Relaxed structures: ZrSnS3Se

In ZrSnS3Se, a fraction x of the Sn atoms was replaced by W. Every composition used one cell of 12 atoms with 2 of these sites, and the atoms and the lattice relaxed.

ZrSnS3Se (Pm), relaxed in r2SCAN+rVV10 (VASP):
{"group": "Pm", "cell": {"a": 6.011, "b": 3.691, "c": 6.467, "beta": 91.42}, "sites": [["S", "1a", 0.2376, 0, 0.6775], ["S", "1a", 0.7605, 0, 0.3408], ["S", "1b", 0.75, 0.5, 0.8268], ["Se", "1b", 0.2637, 0.5, 0.1594], ["Sn", "1b", 0.0152, 0.5, 0.4959], ["Zr", "1a", 0.973, 0, 0.9996]]}

ZrSnS3Se (Pm), relaxed in rev-vdW-DF2 (VASP):
{"group": "Pm", "cell": {"a": 5.959, "b": 3.681, "c": 6.501, "beta": 91.76}, "sites": [["S", "1a", 0.243, 0, 0.6867], ["S", "1a", 0.7574, 0, 0.3394], ["S", "1b", 0.7422, 0.5, 0.8272], ["Se", "1b", 0.2693, 0.5, 0.1555], ["Sn", "1b", 0.0229, 0.5, 0.4928], ["Zr", "1a", 0.9651, 0, 0.9984]]}

Zr2SnWS6Se2 (Cm), relaxed in rev-vdW-DF2 (VASP):
{"group": "Cm", "cell": {"a": 11.682, "b": 7.388, "c": 8.485, "beta": 132.56}, "sites": [["S", "2a", 0.1988, 0, 0.1575], ["S", "2a", 0.2129, 0.5, 0.1838], ["S", "4b", 0.0374, 0.2303, 0.3358], ["S", "4b", 0.4555, 0.267, 0.6544], ["Se", "2a", 0.2942, 0, 0.818], ["Se", "2a", 0.3179, 0.5, 0.8541], ["Sn", "2a", 0.0076, 0.5, 0.5044], ["W", "2a", 0.4985, 0.5, 0.498], ["Zr", "4b", 0.2421, 0.25, 0.002]]}

ZrWS3Se (Pm), relaxed in rev-vdW-DF2 (VASP):
{"group": "Pm", "cell": {"a": 5.947, "b": 3.413, "c": 5.959, "beta": 90.25}, "sites": [["S", "1a", 0.2502, 0, 0.3449], ["S", "1a", 0.7459, 0, 0.6507], ["S", "1b", 0.7318, 0.5, 0.1808], ["Se", "1b", 0.2841, 0.5, 0.8215], ["W", "1b", 0.9984, 0.5, 0.4973], ["Zr", "1a", 0.9895, 0, 0.0048]]}
